Relaxed structures: CsH

In CsH, every Cs atom was replaced by Na, K or Rb. Each began in the structure of CsH, and the atoms and the lattice relaxed within its symmetry.

CsH (P63/mmc), relaxed in AM05 (VASP):
{"group": "P6_3/mmc", "cell": {"a": 4.405, "c": 7.576}, "sites": [["Cs", "2c", "1/3", "2/3", 0.25], ["H", "2a", 0, 0, 0]]}

CsH (P63/mmc), relaxed in r2SCAN+D4 (our DFT code):
{"group": "P6_3/mmc", "cell": {"a": 4.321, "c": 7.519}, "sites": [["Cs", "2c", "1/3", "2/3", 0.25], ["H", "2a", 0, 0, 0]]}

CsH (P63/mmc), relaxed in LDA (SIESTA):
{"group": "P6_3/mmc", "cell": {"a": 4.213, "c": 7.224}, "sites": [["Cs", "2c", "1/3", "2/3", 0.25], ["H", "2a", 0, 0, 0]]}

NaH (P63/mmc), relaxed in r2SCAN (our DFT code):
{"group": "P6_3/mmc", "cell": {"a": 3.318, "c": 5.856}, "sites": [["H", "2a", 0, 0, 0], ["Na", "2c", "1/3", "2/3", 0.25]]}

NaH (P63/mmc), relaxed in PBEsol (Quantum ESPRESSO):
{"group": "P6_3/mmc", "cell": {"a": 3.318, "c": 5.856}, "sites": [["H", "2a", 0, 0, 0], ["Na", "2c", "1/3", "2/3", 0.25]]}

NaH (P63/mmc), relaxed in LDA (SIESTA):
{"group": "P6_3/mmc", "cell": {"a": 3.255, "c": 5.74}, "sites": [["H", "2a", 0, 0, 0], ["Na", "2c", "1/3", "2/3", 0.25]]}

KH (P63/mmc), relaxed in r2SCAN (our DFT code):
{"group": "P6_3/mmc", "cell": {"a": 3.891, "c": 6.832}, "sites": [["H", "2a", 0, 0, 0], ["K", "2c", "1/3", "2/3", 0.25]]}

KH (P63/mmc), relaxed in PBEsol (Quantum ESPRESSO):
{"group": "P6_3/mmc", "cell": {"a": 3.837, "c": 6.71}, "sites": [["H", "2a", 0, 0, 0], ["K", "2c", "1/3", "2/3", 0.25]]}

KH (P63/mmc), relaxed in LDA (SIESTA):
{"group": "P6_3/mmc", "cell": {"a": 3.774, "c": 6.604}, "sites": [["H", "2a", 0, 0, 0], ["K", "2c", "1/3", "2/3", 0.25]]}

RbH (P63/mmc), relaxed in r2SCAN (our DFT code):
{"group": "P6_3/mmc", "cell": {"a": 4.122, "c": 7.224}, "sites": [["H", "2a", 0, 0, 0], ["Rb", "2c", "1/3", "2/3", 0.25]]}

RbH (P63/mmc), relaxed in PBEsol (Quantum ESPRESSO):
{"group": "P6_3/mmc", "cell": {"a": 4.076, "c": 7.091}, "sites": [["H", "2a", 0, 0, 0], ["Rb", "2c", "1/3", "2/3", 0.25]]}

RbH (P63/mmc), relaxed in AM05 (VASP):
{"group": "P6_3/mmc", "cell": {"a": 4.155, "c": 7.208}, "sites": [["H", "2a", 0, 0, 0], ["Rb", "2c", "1/3", "2/3", 0.25]]}

RbH (P63/mmc), relaxed in r2SCAN+D4 (our DFT code):
{"group": "P6_3/mmc", "cell": {"a": 4.086, "c": 7.174}, "sites": [["H", "2a", 0, 0, 0], ["Rb", "2c", "1/3", "2/3", 0.25]]}

RbH (P63/mmc), relaxed in LDA (SIESTA):
{"group": "P6_3/mmc", "cell": {"a": 3.986, "c": 6.959}, "sites": [["H", "2a", 0, 0, 0], ["Rb", "2c", "1/3", "2/3", 0.25]]}

RbH (P63/mmc), held on the lattice of CsH, relaxed in r2SCAN (our DFT code):
{"group": "P6_3/mmc", "cell": {"a": 4.376, "c": 7.606}, "sites": [["H", "2a", 0, 0, 0], ["Rb", "2c", "1/3", "2/3", 0.25]]}

RbH (P63/mmc), held on the lattice of CsH, relaxed in PBEsol (Quantum ESPRESSO):
{"group": "P6_3/mmc", "cell": {"a": 4.295, "c": 7.389}, "sites": [["H", "2a", 0, 0, 0], ["Rb", "2c", "1/3", "2/3", 0.25]]}

RbH (P63/mmc), held on the lattice of CsH, relaxed in LDA (SIESTA):
{"group": "P6_3/mmc", "cell": {"a": 4.213, "c": 7.224}, "sites": [["H", "2a", 0, 0, 0], ["Rb", "2c", "1/3", "2/3", 0.25]]}
